Relaxed structures: Sn6As3I2Cl

Hydrostatic pressure was applied to Sn6As3I2Cl. The atoms and the lattice relaxed at each pressure.

Sn6As3I2Cl (C2/m), at 0.5 GPa, relaxed in PBE:
{"group": "C2/m", "cell": {"a": 7.454, "b": 12.933, "c": 7.906, "beta": 108.47}, "sites": [["As", "2a", 0, 0, 0], ["As", "4g", 0, 0.329, 0], ["Cl", "2d", 0, 0.5, 0.5], ["I", "4h", 0, 0.1655, 0.5], ["Sn", "4i", 0.2271, 0.5, 0.2019], ["Sn", "8j", 0.2388, 0.1632, 0.2047]]}

Sn6As3I2Cl (C2/m), at 1 GPa, relaxed in PBE:
{"group": "C2/m", "cell": {"a": 7.422, "b": 12.883, "c": 7.87, "beta": 108.49}, "sites": [["As", "2a", 0, 0, 0], ["As", "4g", 0, 0.3287, 0], ["Cl", "2d", 0, 0.5, 0.5], ["I", "4h", 0, 0.1654, 0.5], ["Sn", "4i", 0.2268, 0.5, 0.2024], ["Sn", "8j", 0.2393, 0.163, 0.2056]]}

Sn6As3I2Cl (C2/m), at 1.5 GPa, relaxed in PBE:
{"group": "C2/m", "cell": {"a": 7.392, "b": 12.836, "c": 7.837, "beta": 108.52}, "sites": [["As", "2a", 0, 0, 0], ["As", "4g", 0, 0.3284, 0], ["Cl", "2d", 0, 0.5, 0.5], ["I", "4h", 0, 0.1653, 0.5], ["Sn", "4i", 0.2266, 0.5, 0.2028], ["Sn", "8j", 0.2398, 0.1628, 0.2065]]}
